Relaxed structures: Ge2Si3C3Sn2

The amount of In in Ge2Si3C3Sn2 was varied, by putting it in place of one Ge atom (site 2 of 2) in cells of 40 and 20 atoms. In each cell the atoms and the lattice relaxed.

Ge2Si3C3Sn2 (R3m), relaxed in PBEsol (our DFT code):
{"group": "R3m", "cell": {"a": 3.588, "c": 44.814}, "sites": [["C", "3a", 0, 0, 0.001], ["C", "3a", 0, 0, 0.1316], ["C", "3a", 0, 0, 0.3993], ["Ge", "3a", 0, 0, 0.6035], ["Ge", "3a", 0, 0, 0.8624], ["Si", "3a", 0, 0, 0.5508], ["Si", "3a", 0, 0, 0.8093], ["Si", "3a", 0, 0, 0.9591], ["Sn", "3a", 0, 0, 0.0822], ["Sn", "3a", 0, 0, 0.3508]]}

Ge2Si3C3Sn2 (R3m), relaxed in r2SCAN (our DFT code):
{"group": "R3m", "cell": {"a": 3.607, "c": 44.762}, "sites": [["C", "3a", 0, 0, 0.6008], ["C", "3a", 0, 0, 0.8685], ["C", "3a", 0, 0, 0.9993], ["Ge", "3a", 0, 0, 0.137], ["Ge", "3a", 0, 0, 0.3963], ["Si", "3a", 0, 0, 0.0414], ["Si", "3a", 0, 0, 0.19], ["Si", "3a", 0, 0, 0.4492], ["Sn", "3a", 0, 0, 0.6496], ["Sn", "3a", 0, 0, 0.918]]}

Ge2Si3C3Sn2 (R3m), relaxed in PBE (CP2K):
{"group": "R3m", "cell": {"a": 3.651, "c": 45.292}, "sites": [["C", "3a", 0, 0, 0.6008], ["C", "3a", 0, 0, 0.8683], ["C", "3a", 0, 0, 0.9997], ["Ge", "3a", 0, 0, 0.1368], ["Ge", "3a", 0, 0, 0.3962], ["Si", "3a", 0, 0, 0.0415], ["Si", "3a", 0, 0, 0.19], ["Si", "3a", 0, 0, 0.4492], ["Sn", "3a", 0, 0, 0.6498], ["Sn", "3a", 0, 0, 0.9178]]}

In substituting for Ge (site 2 of 2) in Ge2Si3C3Sn2 (R3m), 12.5% In, relaxed in PBEsol (our DFT code):
{"group": "R3m", "cell": {"a": 7.166, "c": 45.379}, "sites": [["C", "3a", 0, 0, 0.102], ["C", "3a", 0, 0, 0.3689], ["C", "3a", 0, 0, 0.4991], ["C", "9b", 0.0007, 0.5003, 0.1008], ["C", "9b", 0.0017, 0.5009, 0.4986], ["C", "9b", 0.1714, 0.3429, 0.7033], ["Ge", "3a", 0, 0, 0.896], ["Ge", "9b", 0.0015, 0.5007, 0.6379], ["Ge", "9b", 0.004, 0.502, 0.8951], ["In", "3a", 0, 0, 0.64], ["Si", "3a", 0, 0, 0.5406], ["Si", "3a", 0, 0, 0.6942], ["Si", "3a", 0, 0, 0.9484], ["Si", "9b", 0.0029, 0.5014, 0.5399], ["Si", "9b", 0.0066, 0.5033, 0.6915], ["Si", "9b", 0.0141, 0.507, 0.9466], ["Sn", "3a", 0, 0, 0.1497], ["Sn", "3a", 0, 0, 0.4178], ["Sn", "9b", 0.0008, 0.5004, 0.1489], ["Sn", "9b", 0.1679, 0.3357, 0.7519]]}

In substituting for Ge (site 2 of 2) in Ge2Si3C3Sn2 (R3m), 12.5% In, relaxed in r2SCAN (our DFT code):
{"group": "R3m", "cell": {"a": 7.207, "c": 45.322}, "sites": [["C", "3a", 0, 0, 0.0007], ["C", "3a", 0, 0, 0.131], ["C", "3a", 0, 0, 0.3979], ["C", "9b", 0.0099, 0.505, 0.1301], ["C", "9b", 0.1669, 0.3338, 0.7324], ["C", "9b", 0.1675, 0.335, 0.3344], ["Ge", "3a", 0, 0, 0.604], ["Ge", "9b", 0.1669, 0.3338, 0.1961], ["Ge", "9b", 0.1685, 0.3369, 0.9383], ["In", "3a", 0, 0, 0.8605], ["Si", "3a", 0, 0, 0.5515], ["Si", "3a", 0, 0, 0.8063], ["Si", "3a", 0, 0, 0.959], ["Si", "9b", 0.1679, 0.3358, 0.293], ["Si", "9b", 0.17, 0.34, 0.1425], ["Si", "9b", 0.1731, 0.3463, 0.8867], ["Sn", "3a", 0, 0, 0.082], ["Sn", "3a", 0, 0, 0.3501], ["Sn", "9b", 0.0025, 0.5013, 0.0813], ["Sn", "9b", 0.167, 0.334, 0.6841]]}

In substituting for Ge (site 2 of 2) in Ge2Si3C3Sn2 (R3m), 12.5% In, relaxed in PBE (CP2K):
{"group": "R3m", "cell": {"a": 7.296, "c": 45.856}, "sites": [["C", "3a", 0, 0, 0.6022], ["C", "3a", 0, 0, 0.8688], ["C", "3a", 0, 0, 0.9997], ["C", "9b", 0.0004, 0.5002, 0.6009], ["C", "9b", 0.0015, 0.5008, 0.9993], ["C", "9b", 0.1712, 0.3425, 0.203], ["Ge", "3a", 0, 0, 0.3959], ["Ge", "9b", 0.0003, 0.5002, 0.1371], ["Ge", "9b", 0.0037, 0.5019, 0.3949], ["In", "3a", 0, 0, 0.1393], ["Si", "3a", 0, 0, 0.0411], ["Si", "3a", 0, 0, 0.1934], ["Si", "3a", 0, 0, 0.4485], ["Si", "9b", 0.0025, 0.5012, 0.0404], ["Si", "9b", 0.0058, 0.5029, 0.1909], ["Si", "9b", 0.0127, 0.5064, 0.4466], ["Sn", "3a", 0, 0, 0.6501], ["Sn", "3a", 0, 0, 0.9179], ["Sn", "9b", 0.0005, 0.5003, 0.6494], ["Sn", "9b", 0.168, 0.336, 0.2519]]}

In substituting for Ge (site 2 of 2) in Ge2Si3C3Sn2 (R3m), 25% In, relaxed in PBEsol (our DFT code):
20
Lattice="-1.7863 -3.094 0 1.7863 -3.094 0 1.7863 -1.0313 30.669" pbc="T T T"
Sn 0 -4.125 0.634
C 0 -4.125 2.808
Sn 1.786 -3.094 3.543
C 1.786 -3.094 5.751
Si 0 -2.063 6.277
In 0 -2.063 8.858
Si 0 -4.125 10.381
Ge 0 -4.125 12.712
Si 0 -2.063 13.716
C 1.786 -5.157 15.595
Sn 1.786 -3.094 16.336
C 1.786 -3.094 18.514
Sn 1.786 -5.157 19.245
C 1.786 -5.157 21.457
Si 0 -4.125 21.958
Ge 0 -4.125 24.335
Si 1.786 -3.094 25.318
Ge 1.786 -3.094 27.679
Si 0 -4.125 28.683
C 0 -4.125 30.559

In substituting for Ge (site 2 of 2) in Ge2Si3C3Sn2 (R3m), 25% In, relaxed in r2SCAN (our DFT code):
20
Lattice="-1.7977 -3.1137 0 1.7977 -3.1137 0 1.7977 -1.0379 30.6179" pbc="T T T"
Sn 0 -4.152 0.617
C 0 -4.152 2.8
Sn 1.798 -3.114 3.53
C 1.798 -3.114 5.74
Si 0 -2.076 6.293
In 0 -2.076 8.881
Si 0 -4.152 10.37
Ge 0 -4.152 12.698
Si 0 -2.076 13.67
C 1.798 -5.19 15.553
Sn 1.798 -3.114 16.291
C 1.798 -3.114 18.478
Sn 1.798 -5.19 19.203
C 1.798 -5.19 21.42
Si 0 -4.152 21.947
Ge 0 -4.152 24.321
Si 1.798 -3.114 25.274
Ge 1.798 -3.114 27.64
Si 0 -4.152 28.614
C 0 -4.152 30.495

In substituting for Ge (site 2 of 2) in Ge2Si3C3Sn2 (R3m), 25% In, relaxed in PBE (CP2K):
20
Lattice="-1.8193 -3.1511 0 1.8193 -3.1511 0 1.8193 -1.0504 30.9822" pbc="T T T"
Sn 0 -4.201 0.618
C 0 -4.201 2.831
Sn 1.819 -3.151 3.578
C 1.819 -3.151 5.817
Si 0 -2.101 6.368
In 0 -2.101 8.986
Si 0 -4.201 10.49
Ge 0 -4.201 12.855
Si 0 -2.101 13.831
C 1.819 -5.252 15.722
Sn 1.819 -3.151 16.478
C 1.819 -3.151 18.697
Sn 1.819 -5.252 19.439
C 1.819 -5.252 21.683
Si 0 -4.201 22.211
Ge 0 -4.201 24.619
Si 1.819 -3.151 25.575
Ge 1.819 -3.151 27.974
Si 0 -4.201 28.953
C 0 -4.201 30.841
